Relaxed structures: CsVBr3

One point defect at a time was put into CsVBr3: V vacancy; Br vacancy; Cs vacancy. The perfect cell has 30 atoms. Its lattice was held, and the atoms relaxed.

CsVBr3 (P63/mmc), spin-polarized, not the ground state, relaxed in r2SCAN:
{"group": "P6_3/mmc", "cell": {"a": 7.628, "c": 6.484}, "sites": [["Br", "6h", 0.1588, 0.3175, 0.75], ["Cs", "2c", "1/3", "2/3", 0.25], ["V", "2a", 0, 0, 0]]}

A neutral V vacancy in CsVBr3 (P63/mmc), 30-atom cell, spin-polarized, not the ground state, relaxed in r2SCAN:
{"group": "R-3", "cell": {"a": 13.212, "c": 19.451}, "sites": [["Br", "18f", 0.0001, 0.8373, 0.3974], ["Br", "18f", 0.0015, 0.8429, 0.7574], ["Br", "18f", 0.0025, 0.1582, 0.9178], ["Cs", "18f", 0.0015, 0.3198, 0.4195], ["V", "3a", 0, 0, 0], ["V", "6c", 0, 0, 0.1652], ["V", "6c", 0, 0, 0.3275]]}

A neutral V vacancy in CsVBr3 (P63/mmc), 30-atom cell, spin-polarized, not the ground state, relaxed in PBEsol:
{"group": "R-3", "cell": {"a": 12.911, "c": 19.156}, "sites": [["Br", "18f", 0.0003, 0.1646, 0.6042], ["Br", "18f", 0.0018, 0.8419, 0.7593], ["Br", "18f", 0.0023, 0.1589, 0.9188], ["Cs", "18f", 0.0026, 0.3193, 0.4194], ["V", "3a", 0, 0, 0], ["V", "6c", 0, 0, 0.1636], ["V", "6c", 0, 0, 0.3247]]}

A neutral Br vacancy in CsVBr3 (P63/mmc), 30-atom cell, spin-polarized, not the ground state, relaxed in r2SCAN:
{"group": "C2", "cell": {"a": 15.045, "b": 13.212, "c": 10.011, "beta": 99.9}, "sites": [["Br", "2a", 0, 0.592, 0], ["Br", "4c", 0.0792, 0.8293, 0.1576], ["Br", "4c", 0.0808, 0.166, 0.6623], ["Br", "4c", 0.0835, 0.3319, 0.1826], ["Br", "4c", 0.0885, 0.6704, 0.6723], ["Br", "4c", 0.1678, 0.9083, 0.8309], ["Br", "4c", 0.1685, 0.089, 0.3314], ["Br", "4c", 0.2397, 0.3313, 0.4955], ["Br", "4c", 0.2473, 0.6723, 0.9894], ["Cs", "2a", 0, 0.0851, 0], ["Cs", "2b", 0, 0.9164, 0.5], ["Cs", "4c", 0.1675, 0.4164, 0.8349], ["Cs", "4c", 0.172, 0.5867, 0.3305], ["V", "4c", 0.0784, 0.2458, 0.4219], ["V", "4c", 0.0839, 0.7501, 0.9152], ["V", "4c", 0.2472, 0.2513, 0.2539]]}

A neutral Br vacancy in CsVBr3 (P63/mmc), 30-atom cell, spin-polarized, not the ground state, relaxed in PBEsol:
{"group": "C2", "cell": {"a": 14.787, "b": 12.911, "c": 9.815, "beta": 100.31}, "sites": [["Br", "2a", 0, 0.5916, 0], ["Br", "4c", 0.0792, 0.8292, 0.1578], ["Br", "4c", 0.0804, 0.1688, 0.6614], ["Br", "4c", 0.084, 0.3313, 0.1822], ["Br", "4c", 0.0882, 0.6707, 0.6722], ["Br", "4c", 0.1675, 0.9088, 0.831], ["Br", "4c", 0.1701, 0.0863, 0.3297], ["Br", "4c", 0.2401, 0.3308, 0.4949], ["Br", "4c", 0.2474, 0.6726, 0.9901], ["Cs", "2a", 0, 0.0846, 0], ["Cs", "2b", 0, 0.9176, 0.5], ["Cs", "4c", 0.1677, 0.4175, 0.8346], ["Cs", "4c", 0.1713, 0.5862, 0.3315], ["V", "4c", 0.0799, 0.245, 0.4203], ["V", "4c", 0.0839, 0.75, 0.9153], ["V", "4c", 0.2475, 0.2515, 0.2535]]}

A neutral Cs vacancy in CsVBr3 (P63/mmc), 30-atom cell, spin-polarized, not the ground state, relaxed in r2SCAN:
{"group": "R32", "cell": {"a": 13.212, "c": 19.451}, "sites": [["Br", "9d", 0, 0.1747, 0], ["Br", "9e", 0, 0.4921, 0.5], ["Br", "18f", 0.0017, 0.1783, 0.6672], ["Br", "18f", 0.0023, 0.491, 0.8336], ["Cs", "6c", 0, 0, 0.1686], ["Cs", "9d", 0, 0.6624, 0], ["V", "18f", 0.0002, 0.3338, 0.7502]]}

A neutral Cs vacancy in CsVBr3 (P63/mmc), 30-atom cell, spin-polarized, not the ground state, relaxed in PBEsol:
{"group": "R32", "cell": {"a": 12.911, "c": 19.156}, "sites": [["Br", "9d", 0, 0.1741, 0], ["Br", "9e", 0, 0.4928, 0.5], ["Br", "18f", 0.0016, 0.1776, 0.6669], ["Br", "18f", 0.002, 0.4912, 0.8337], ["Cs", "6c", 0, 0, 0.1686], ["Cs", "9d", 0, 0.6626, 0], ["V", "18f", 0.0001, 0.3329, 0.9165]]}
